Relaxed structures: Ta2Nb4As3P3

In Ta2Nb4As3P3, one Nb atom in 12 (site 1 of 4) was replaced by V, Mo or W. All runs used one cell of 36 atoms, in which the atoms and the lattice relaxed.

Ta2Nb4As3P3 (Cm), relaxed in HISS:
{"group": "Cm", "cell": {"a": 11.972, "b": 3.388, "c": 10.028, "beta": 106.23}, "sites": [["As", "2a", 0.1668, 0, 0.8885], ["As", "2a", 0.1671, 0, 0.5554], ["As", "2a", 0.1674, 0, 0.2231], ["Nb", "2a", 0.2538, 0.5, 0.7506], ["Nb", "2a", 0.2545, 0.5, 0.4185], ["Nb", "2a", 0.4961, 0, 0.4989], ["Nb", "2a", 0.4963, 0, 0.1648], ["P", "2a", 0.4169, 0.5, 0.9722], ["P", "2a", 0.4176, 0.5, 0.6395], ["P", "2a", 0.4176, 0.5, 0.3058], ["Ta", "2a", 0.2546, 0.5, 0.0851], ["Ta", "2a", 0.4957, 0, 0.8324]]}

V substituting for Nb (site 1 of 4) in Ta2Nb4As3P3 (Cm), 1 in 12, relaxed in r2SCAN:
36
Lattice="-6.0235 -5.1085 -0.0056 6.0235 -5.1085 0.0056 -2.8267 0 9.6828" pbc="T T T"
Ta -3.191 -6.824 0.809
Ta 2.83 -5.109 0.823
Ta -3.191 -3.393 0.809
Nb -0.518 -8.521 1.581
Nb -0.519 -5.109 1.596
Nb -0.518 -1.697 1.581
As -4.63 -5.109 2.148
As 1.382 -6.812 2.155
As 1.382 -3.405 2.155
P -1.86 -6.819 2.958
P 4.162 -5.109 2.966
P -1.86 -3.398 2.958
Nb -4.145 -6.82 4.058
Nb 1.881 -5.109 4.059
Nb -4.145 -3.397 4.058
Nb -1.466 -8.51 4.845
Nb -1.455 -5.109 4.829
Nb -1.466 -1.707 4.845
As 0.451 -6.782 5.43
As -5.59 -5.109 5.373
As 0.451 -3.435 5.43
P -2.799 -6.805 6.198
P 3.173 -5.109 6.226
P -2.799 -3.412 6.198
Nb -5.083 -6.804 7.271
V 0.945 -5.109 7.273
Nb -5.083 -3.413 7.271
Ta -2.402 -8.506 8.057
Ta -2.398 -5.109 8.062
Ta -2.402 -1.711 8.057
As -0.469 -6.78 8.574
As -6.532 -5.109 8.606
As -0.469 -3.437 8.574
P -3.741 -6.81 9.408
P 2.246 -5.109 9.363
P -3.741 -3.407 9.408

V substituting for Nb (site 1 of 4) in Ta2Nb4As3P3 (Cm), 1 in 12, relaxed in PBEsol:
36
Lattice="-5.9481 -5.0838 0.0071 5.9481 -5.0838 -0.0071 -2.8117 0 9.6308" pbc="T T T"
Ta -3.158 -6.792 0.81
Ta 2.787 -5.084 0.814
Ta -3.158 -3.376 0.81
Nb -0.521 -8.481 1.572
Nb -0.522 -5.084 1.589
Nb -0.521 -1.687 1.572
As 1.358 -6.78 2.143
As -4.576 -5.084 2.148
As 1.358 -3.388 2.143
P -1.84 -6.787 2.948
P 4.109 -5.084 2.945
P -1.84 -3.38 2.948
Nb -4.106 -6.787 4.041
Nb 1.844 -5.084 4.029
Nb -4.106 -3.38 4.041
Nb -1.461 -8.469 4.819
Nb -1.451 -5.084 4.802
Nb -1.461 -1.699 4.819
As 0.438 -6.749 5.4
As -5.528 -5.084 5.353
As 0.438 -3.419 5.4
P -2.772 -6.771 6.163
P 3.123 -5.084 6.179
P -2.772 -3.396 6.163
Nb -5.034 -6.769 7.237
V 0.92 -5.084 7.226
Nb -5.034 -3.398 7.237
Ta -2.392 -8.463 8.011
Ta -2.388 -5.084 8.016
Ta -2.392 -1.705 8.011
As -0.472 -6.746 8.519
As -0.472 -3.422 8.519
As -6.465 -5.084 8.566
P 2.201 -5.084 9.304
P -3.708 -6.776 9.364
P -3.708 -3.392 9.364

V substituting for Nb (site 1 of 4) in Ta2Nb4As3P3 (Cm), 1 in 12, relaxed in HSE06:
36
Lattice="-5.9764 -5.0923 -0.0025 5.9764 -5.0923 0.0025 -2.8096 0 9.6279" pbc="T T T"
Ta -3.172 -6.803 0.806
Ta 2.801 -5.092 0.818
Ta -3.172 -3.381 0.806
Nb -0.515 -8.494 1.573
Nb -0.517 -5.092 1.59
Nb -0.515 -1.69 1.573
As 1.364 -6.791 2.148
As -4.599 -5.092 2.143
As 1.364 -3.394 2.148
P -1.846 -6.798 2.947
P -1.846 -3.386 2.947
P 4.129 -5.092 2.952
Nb -4.119 -6.799 4.037
Nb 1.859 -5.092 4.034
Nb -4.119 -3.386 4.037
Nb -1.456 -8.483 4.818
Nb -1.444 -5.092 4.8
Nb -1.456 -1.702 4.818
As -5.548 -5.092 5.345
As 0.447 -6.758 5.403
As 0.447 -3.426 5.403
P -2.779 -6.783 6.157
P 3.143 -5.092 6.183
P -2.779 -3.402 6.157
Nb -5.047 -6.78 7.228
V 0.932 -5.092 7.225
Nb -5.047 -3.405 7.228
Ta -2.386 -8.479 8.008
Ta -2.38 -5.092 8.015
Ta -2.386 -1.705 8.008
As -0.46 -6.756 8.516
As -0.46 -3.428 8.516
As -6.481 -5.092 8.555
P 2.223 -5.092 9.309
P -3.714 -6.787 9.359
P -3.714 -3.397 9.359

V substituting for Nb (site 1 of 4) in Ta2Nb4As3P3 (Cm), 1 in 12, relaxed in HISS:
36
Lattice="-5.9618 -5.0746 -0.0049 5.9618 -5.0746 0.0049 -2.7988 0 9.5937" pbc="T T T"
Ta -3.164 -6.78 0.802
Ta 2.795 -5.075 0.815
Ta -3.164 -3.369 0.802
Nb -0.51 -8.465 1.567
Nb -0.512 -5.075 1.584
Nb -0.51 -1.684 1.567
As 1.362 -6.767 2.141
As -4.586 -5.075 2.134
As 1.362 -3.382 2.141
P -1.84 -6.775 2.935
P 4.119 -5.075 2.942
P -1.84 -3.374 2.935
Nb -4.106 -6.776 4.022
Nb 1.856 -5.075 4.022
Nb -4.106 -3.374 4.022
Nb -1.448 -8.453 4.801
Nb -1.436 -5.075 4.783
Nb -1.448 -1.696 4.801
As -5.533 -5.075 5.324
As 0.449 -6.733 5.388
As 0.449 -3.416 5.388
P -2.77 -6.759 6.135
P -2.77 -3.39 6.135
P 3.135 -5.075 6.163
Nb -5.032 -6.755 7.201
V 0.93 -5.075 7.2
Nb -5.032 -3.394 7.201
Ta -2.377 -8.451 7.98
Ta -2.37 -5.075 7.988
Ta -2.377 -1.698 7.98
As -0.455 -6.732 8.485
As -6.464 -5.075 8.523
As -0.455 -3.417 8.485
P -3.703 -6.764 9.325
P 2.218 -5.075 9.277
P -3.703 -3.385 9.325

Mo substituting for Nb (site 1 of 4) in Ta2Nb4As3P3 (Cm), 1 in 12, relaxed in r2SCAN:
36
Lattice="-6.0237 -5.1134 -0.0031 6.0237 -5.1134 0.0031 -2.8307 0 9.6998" pbc="T T T"
Ta -3.187 -6.825 0.817
Ta 2.831 -5.113 0.819
Ta -3.187 -3.402 0.817
Nb -0.519 -8.522 1.587
Nb -0.518 -5.113 1.598
Nb -0.519 -1.705 1.587
As 1.388 -6.818 2.16
As -4.631 -5.113 2.154
As 1.388 -3.409 2.16
P -1.859 -6.823 2.965
P 4.158 -5.113 2.965
P -1.859 -3.404 2.965
Nb -4.139 -6.822 4.065
Nb 1.878 -5.113 4.069
Nb -4.139 -3.405 4.065
Nb -1.474 -8.519 4.848
Nb -1.457 -5.113 4.838
Nb -1.474 -1.708 4.848
As 0.444 -6.803 5.412
As -5.591 -5.113 5.385
As 0.444 -3.424 5.412
P -2.804 -6.813 6.209
P 3.204 -5.113 6.229
P -2.804 -3.414 6.209
Nb -5.09 -6.812 7.285
Mo 0.948 -5.113 7.289
Nb -5.09 -3.415 7.285
Ta -2.418 -8.527 8.065
Ta -2.405 -5.113 8.076
Ta -2.418 -1.7 8.065
As -0.494 -6.801 8.608
As -6.532 -5.113 8.622
As -0.494 -3.426 8.608
P -3.746 -6.816 9.424
P 2.267 -5.113 9.404
P -3.746 -3.411 9.424

Mo substituting for Nb (site 1 of 4) in Ta2Nb4As3P3 (Cm), 1 in 12, relaxed in PBEsol:
36
Lattice="-5.9496 -5.0915 0.0084 5.9496 -5.0915 -0.0084 -2.8144 0 9.6422" pbc="T T T"
Ta -3.155 -6.796 0.817
Ta 2.789 -5.091 0.809
Ta -3.155 -3.387 0.817
Nb -0.521 -8.487 1.579
Nb -0.52 -5.091 1.59
Nb -0.521 -1.696 1.579
As 1.365 -6.789 2.146
As 1.365 -3.394 2.146
As -4.579 -5.091 2.152
P 4.107 -5.091 2.943
P -1.837 -6.794 2.953
P -1.837 -3.389 2.953
Nb -4.101 -6.792 4.044
Nb 1.843 -5.091 4.036
Nb -4.101 -3.39 4.044
Nb -1.468 -8.482 4.818
Nb -1.452 -5.091 4.81
Nb -1.468 -1.7 4.818
As 0.431 -6.776 5.376
As -5.53 -5.091 5.362
As 0.431 -3.407 5.376
P -2.777 -6.783 6.17
P 3.158 -5.091 6.177
P -2.777 -3.4 6.17
Nb -5.041 -6.782 7.247
Mo 0.92 -5.091 7.237
Nb -5.041 -3.401 7.247
Ta -2.406 -8.488 8.016
Ta -2.393 -5.091 8.024
Ta -2.406 -1.695 8.016
As -0.499 -6.773 8.551
As -6.464 -5.091 8.576
As -0.499 -3.41 8.551
P 2.226 -5.091 9.344
P -3.712 -6.785 9.375
P -3.712 -3.398 9.375

Mo substituting for Nb (site 1 of 4) in Ta2Nb4As3P3 (Cm), 1 in 12, relaxed in HSE06:
36
Lattice="-5.9743 -5.0983 0.0011 5.9743 -5.0983 -0.0011 -2.8143 0 9.6482" pbc="T T T"
Ta -3.166 -6.805 0.815
Ta 2.801 -5.098 0.812
Ta -3.166 -3.391 0.815
Nb -0.517 -8.497 1.581
Nb -0.517 -5.098 1.592
Nb -0.517 -1.7 1.581
As 1.37 -6.797 2.153
As -4.6 -5.098 2.152
As 1.37 -3.399 2.153
P 4.123 -5.098 2.95
P -1.844 -6.804 2.955
P -1.844 -3.393 2.955
Nb -4.112 -6.802 4.045
Nb 1.855 -5.098 4.046
Nb -4.112 -3.395 4.045
Nb -1.464 -8.493 4.821
Nb -1.447 -5.098 4.81
Nb -1.464 -1.704 4.821
As 0.438 -6.783 5.384
As -5.548 -5.098 5.359
As 0.438 -3.414 5.384
P -2.784 -6.793 6.17
P 3.175 -5.098 6.186
P -2.784 -3.404 6.17
Nb -5.053 -6.79 7.245
Mo 0.933 -5.098 7.244
Nb -5.053 -3.406 7.245
Ta -2.401 -8.502 8.021
Ta -2.389 -5.098 8.031
Ta -2.401 -1.694 8.021
As -0.488 -6.78 8.555
As -6.478 -5.098 8.575
As -0.488 -3.417 8.555
P -3.72 -6.795 9.378
P 2.243 -5.098 9.354
P -3.72 -3.401 9.378

Mo substituting for Nb (site 1 of 4) in Ta2Nb4As3P3 (Cm), 1 in 12, relaxed in HISS:
36
Lattice="-5.9616 -5.0797 -0.002 5.9616 -5.0797 0.002 -2.8033 0 9.6145" pbc="T T T"
Ta -3.159 -6.78 0.811
Ta 2.796 -5.08 0.81
Ta -3.159 -3.379 0.811
Nb -0.513 -8.465 1.575
Nb -0.512 -5.08 1.587
Nb -0.513 -1.694 1.575
As 1.368 -6.772 2.146
As -4.589 -5.08 2.142
As 1.368 -3.387 2.146
P -1.839 -6.779 2.943
P 4.113 -5.08 2.94
P -1.839 -3.38 2.943
Nb -4.1 -6.777 4.03
Nb 1.853 -5.08 4.034
Nb -4.1 -3.382 4.03
Nb -1.457 -8.462 4.804
Nb -1.439 -5.08 4.791
Nb -1.457 -1.698 4.804
As -5.534 -5.08 5.338
As 0.439 -6.757 5.368
As 0.439 -3.402 5.368
P -2.776 -6.768 6.149
P -2.776 -3.391 6.149
P 3.169 -5.08 6.168
Nb -5.04 -6.765 7.218
Mo 0.934 -5.08 7.221
Nb -5.04 -3.394 7.218
Ta -2.391 -8.472 7.993
Ta -2.377 -5.08 8.005
Ta -2.391 -1.687 7.993
As -0.483 -6.754 8.525
As -6.462 -5.08 8.544
As -0.483 -3.405 8.525
P -3.709 -6.771 9.344
P 2.242 -5.08 9.323
P -3.709 -3.388 9.344

W substituting for Nb (site 1 of 4) in Ta2Nb4As3P3 (Cm), 1 in 12, relaxed in r2SCAN:
36
Lattice="-6.0225 -5.1126 -0.0029 6.0225 -5.1126 0.0029 -2.8305 0 9.7001" pbc="T T T"
Ta -3.186 -6.822 0.817
Ta 2.83 -5.113 0.822
Ta -3.186 -3.403 0.817
Nb -0.52 -8.52 1.587
Nb -0.518 -5.113 1.598
Nb -0.52 -1.705 1.587
As 1.388 -6.817 2.16
As -4.632 -5.113 2.154
As 1.388 -3.408 2.16
P -1.859 -6.821 2.965
P 4.16 -5.113 2.966
P -1.859 -3.404 2.965
Nb -4.139 -6.82 4.064
Nb 1.88 -5.113 4.067
Nb -4.139 -3.405 4.064
Nb -1.474 -8.517 4.848
Nb -1.459 -5.113 4.841
Nb -1.474 -1.709 4.848
As 0.445 -6.801 5.41
As -5.59 -5.113 5.388
As 0.445 -3.424 5.41
P -2.804 -6.812 6.207
P 3.201 -5.113 6.23
P -2.804 -3.413 6.207
Nb -5.087 -6.814 7.287
W 0.951 -5.113 7.29
Nb -5.087 -3.411 7.287
Ta -2.42 -8.523 8.065
Ta -2.406 -5.113 8.072
Ta -2.42 -1.702 8.065
As -0.495 -6.799 8.611
As -6.532 -5.113 8.621
As -0.495 -3.426 8.611
P -3.746 -6.812 9.426
P 2.266 -5.113 9.402
P -3.746 -3.413 9.426

W substituting for Nb (site 1 of 4) in Ta2Nb4As3P3 (Cm), 1 in 12, relaxed in PBEsol:
36
Lattice="-5.9496 -5.0908 0.0086 5.9496 -5.0908 -0.0086 -2.8148 0 9.6438" pbc="T T T"
Ta -3.155 -6.793 0.818
Ta 2.789 -5.091 0.812
Ta -3.155 -3.389 0.818
Nb -0.521 -8.485 1.579
Nb -0.519 -5.091 1.59
Nb -0.521 -1.697 1.579
As 1.366 -6.788 2.146
As 1.366 -3.394 2.146
As -4.581 -5.091 2.152
P 4.11 -5.091 2.944
P -1.837 -6.792 2.954
P -1.837 -3.39 2.954
Nb -4.101 -6.79 4.044
Nb 1.845 -5.091 4.035
Nb -4.101 -3.391 4.044
Nb -1.467 -8.481 4.819
Nb -1.454 -5.091 4.814
Nb -1.467 -1.701 4.819
As 0.431 -6.776 5.373
As -5.529 -5.091 5.365
As 0.431 -3.406 5.373
P -2.778 -6.783 6.169
P 3.158 -5.091 6.177
P -2.778 -3.399 6.169
Nb -5.04 -6.785 7.249
W 0.923 -5.091 7.239
Nb -5.04 -3.397 7.249
Ta -2.408 -8.485 8.017
Ta -2.394 -5.091 8.021
Ta -2.408 -1.697 8.017
As -0.502 -6.773 8.556
As -6.464 -5.091 8.577
As -0.502 -3.409 8.556
P 2.226 -5.091 9.346
P -3.713 -6.782 9.377
P -3.713 -3.399 9.377

W substituting for Nb (site 1 of 4) in Ta2Nb4As3P3 (Cm), 1 in 12, relaxed in HSE06:
36
Lattice="-5.9745 -5.0979 0.0014 5.9745 -5.0979 -0.0014 -2.8148 0 9.6502" pbc="T T T"
Ta -3.167 -6.803 0.816
Ta 2.802 -5.098 0.816
Ta -3.167 -3.393 0.816
Nb -0.517 -8.495 1.581
Nb -0.516 -5.098 1.592
Nb -0.517 -1.701 1.581
As 1.371 -6.797 2.153
As -4.602 -5.098 2.151
As 1.371 -3.399 2.153
P -1.844 -6.802 2.955
P 4.126 -5.098 2.951
P -1.844 -3.394 2.955
Nb -4.113 -6.8 4.045
Nb 1.857 -5.098 4.044
Nb -4.113 -3.396 4.045
Nb -1.464 -8.492 4.822
Nb -1.449 -5.098 4.815
Nb -1.464 -1.704 4.822
As 0.438 -6.783 5.38
As -5.547 -5.098 5.363
As 0.438 -3.412 5.38
P -2.785 -6.793 6.17
P 3.176 -5.098 6.187
P -2.785 -3.403 6.17
Nb -5.052 -6.793 7.248
W 0.936 -5.098 7.246
Nb -5.052 -3.402 7.248
Ta -2.403 -8.499 8.022
Ta -2.39 -5.098 8.029
Ta -2.403 -1.697 8.022
As -0.492 -6.781 8.561
As -6.479 -5.098 8.576
As -0.492 -3.415 8.561
P -3.721 -6.793 9.381
P 2.244 -5.098 9.356
P -3.721 -3.403 9.381

W substituting for Nb (site 1 of 4) in Ta2Nb4As3P3 (Cm), 1 in 12, relaxed in HISS:
36
Lattice="-5.9621 -5.0792 -0.0019 5.9621 -5.0792 0.0019 -2.8038 0 9.616" pbc="T T T"
Ta -3.159 -6.778 0.812
Ta 2.797 -5.079 0.814
Ta -3.159 -3.381 0.812
Nb -0.513 -8.464 1.575
Nb -0.512 -5.079 1.587
Nb -0.513 -1.695 1.575
As 1.369 -6.772 2.146
As -4.591 -5.079 2.141
As 1.369 -3.386 2.146
P -1.839 -6.777 2.944
P 4.117 -5.079 2.942
P -1.839 -3.382 2.944
Nb -4.101 -6.775 4.029
Nb 1.855 -5.079 4.032
Nb -4.101 -3.383 4.029
Nb -1.456 -8.461 4.805
Nb -1.441 -5.079 4.796
Nb -1.456 -1.698 4.805
As -5.534 -5.079 5.342
As 0.439 -6.757 5.363
As 0.439 -3.401 5.363
P -2.777 -6.768 6.148
P -2.777 -3.39 6.148
P 3.17 -5.079 6.169
Nb -5.039 -6.768 7.22
W 0.937 -5.079 7.222
Nb -5.039 -3.39 7.22
Ta -2.392 -8.469 7.994
Ta -2.379 -5.079 8.002
Ta -2.392 -1.69 7.994
As -0.487 -6.755 8.532
As -6.462 -5.079 8.544
As -0.487 -3.404 8.532
P -3.71 -6.768 9.347
P 2.243 -5.079 9.324
P -3.71 -3.39 9.347
